Relaxed structures: InGa2P3

One point defect at a time was put into InGa2P3: Ga vacancy (site 1 of 2); In-on-Ga antisite (site 2 of 2). The perfect cell has 36 atoms. Its lattice was held, and the atoms relaxed.

A neutral Ga vacancy (site 1 of 2) in InGa2P3 (P63mc), 36-atom cell, relaxed in r2SCAN:
{"group": "P31m", "cell": {"a": 6.835, "c": 19.612}, "sites": [["Ga", "1a", 0, 0, 0.5037], ["Ga", "2b", "1/3", "2/3", 0.1647], ["Ga", "2b", "1/3", "2/3", 0.5004], ["Ga", "3c", 0, 0.6656, 0.6633], ["Ga", "3c", 0, 0.6672, 0.0089], ["In", "1a", 0, 0, 0.8371], ["In", "2b", "1/3", "2/3", 0.8374], ["In", "3c", 0, 0.6876, 0.3301], ["P", "1a", 0, 0, 0.2608], ["P", "1a", 0, 0, 0.6253], ["P", "1a", 0, 0, 0.9672], ["P", "2b", "1/3", "2/3", 0.2851], ["P", "2b", "1/3", "2/3", 0.6232], ["P", "2b", "1/3", "2/3", 0.9679], ["P", "3c", 0, 0.666, 0.7845], ["P", "3c", 0, 0.667, 0.129], ["P", "3c", 0, 0.6701, 0.4624]]}

A neutral Ga vacancy (site 1 of 2) in InGa2P3 (P63mc), 36-atom cell, relaxed in PBEsol:
{"group": "P31m", "cell": {"a": 6.812, "c": 19.535}, "sites": [["Ga", "1a", 0, 0, 0.4961], ["Ga", "2b", "1/3", "2/3", 0.5014], ["Ga", "2b", "1/3", "2/3", 0.8358], ["Ga", "3c", 0, 0.3303, 0.9889], ["Ga", "3c", 0, 0.3354, 0.3367], ["In", "1a", 0, 0, 0.1627], ["In", "2b", "1/3", "2/3", 0.1603], ["In", "3c", 0, 0.3039, 0.672], ["P", "1a", 0, 0, 0.0325], ["P", "1a", 0, 0, 0.3741], ["P", "1a", 0, 0, 0.7512], ["P", "2b", "1/3", "2/3", 0.0295], ["P", "2b", "1/3", "2/3", 0.3776], ["P", "2b", "1/3", "2/3", 0.7147], ["P", "3c", 0, 0.3213, 0.8678], ["P", "3c", 0, 0.328, 0.5392], ["P", "3c", 0, 0.3354, 0.2148]]}

A neutral In-on-Ga antisite (site 2 of 2) in InGa2P3 (P63mc), 36-atom cell, relaxed in r2SCAN:
{"group": "P31m", "cell": {"a": 6.835, "c": 19.612}, "sites": [["Ga", "1a", 0, 0, 0.1644], ["Ga", "2b", "1/3", "2/3", 0.1619], ["Ga", "2b", "1/3", "2/3", 0.5039], ["Ga", "3c", 0, 0.6643, 0.6654], ["Ga", "3c", 0, 0.668, 0.0036], ["In", "1a", 0, 0, 0.5025], ["In", "1a", 0, 0, 0.834], ["In", "2b", "1/3", "2/3", 0.8362], ["In", "3c", 0, 0.6626, 0.3327], ["P", "1a", 0, 0, 0.285], ["P", "1a", 0, 0, 0.6312], ["P", "1a", 0, 0, 0.9641], ["P", "2b", "1/3", "2/3", 0.2814], ["P", "2b", "1/3", "2/3", 0.6251], ["P", "2b", "1/3", "2/3", 0.9657], ["P", "3c", 0, 0.6467, 0.4621], ["P", "3c", 0, 0.6645, 0.7853], ["P", "3c", 0, 0.6679, 0.1244]]}

A neutral In-on-Ga antisite (site 2 of 2) in InGa2P3 (P63mc), 36-atom cell, relaxed in PBEsol:
{"group": "P31m", "cell": {"a": 6.812, "c": 19.535}, "sites": [["Ga", "1a", 0, 0, 0.8355], ["Ga", "2b", "1/3", "2/3", 0.4962], ["Ga", "2b", "1/3", "2/3", 0.8384], ["Ga", "3c", 0, 0.3319, 0.9965], ["Ga", "3c", 0, 0.3358, 0.3347], ["In", "1a", 0, 0, 0.166], ["In", "1a", 0, 0, 0.4975], ["In", "2b", "1/3", "2/3", 0.1636], ["In", "3c", 0, 0.3374, 0.6672], ["P", "1a", 0, 0, 0.0361], ["P", "1a", 0, 0, 0.3687], ["P", "1a", 0, 0, 0.7149], ["P", "2b", "1/3", "2/3", 0.0342], ["P", "2b", "1/3", "2/3", 0.3748], ["P", "2b", "1/3", "2/3", 0.7186], ["P", "3c", 0, 0.3319, 0.8756], ["P", "3c", 0, 0.3356, 0.2146], ["P", "3c", 0, 0.3529, 0.5379]]}
